Crystal record: Zr3MoSi4 (Pm)

This crystal was derived from Ti3MoSi4 (Pm; itself made from TiSi by substitution) by replacing Ti by Zr.

Method
PBE: plane-wave DFT (VASP), gave the structure
PET-OMat-S: machine-learned potential, relaxed for itself
SCAN: meta-GGA DFT (VASP), at the PBE geometry

Computing times, on virtual CPUs of a shared server
Method | k-points | One run
PBE (VASP) | 8×10×6 | 3 min on 2 CPUs
SCAN (VASP) | 8×10×6 | 4.8 min on 4 CPUs
PET-OMat-S | n/a | under 1 s on 1 CPU
One run is the wall time to compute the 8-atom cell from scratch, at fixed geometry with those k-points, plus any analysis of its bands, orbitals and charges, which differs between methods.

The density of states is a broadened average over interpolated bands, and can be 20% or more from the value at the Fermi level itself.

Structure
The crystal is monoclinic, Pm (No. 6), with a = 5.220 Å, b = 3.786 Å, c = 6.808 Å, β = 91.3°. Its sites are Si 1b (0.854, 1/2, 0.530), 1a (0.139, 0, 0.452), 1a (0.369, 0, 0.964), 1b (0.639, 1/2, 0.056); Zr 1b (0.371, 1/2, 0.676), 1a (0.876, 0, 0.823), 1b (0.130, 1/2, 0.176); Mo 1a (0.622, 0, 0.324).

Properties
Property | PBE | PET-OMat-S | SCAN
Formation energy (eV/atom) | −0.721 | −0.733 | n/a
Volume per atom (Å³) | 16.82 | 16.78 | n/a
Bulk modulus (GPa) | n/a | 152 | n/a
Density of states at E_F (states/eV per atom) | 0.58 | n/a | 0.48

It has no band gap in PBE, and the states at the Fermi level are mainly Mo d and Zr d.

Stability
At 0 K, PET-OMat-S finds it unstable, with imaginary vibration in a supercell of 64 atoms (down to 144i cm⁻¹).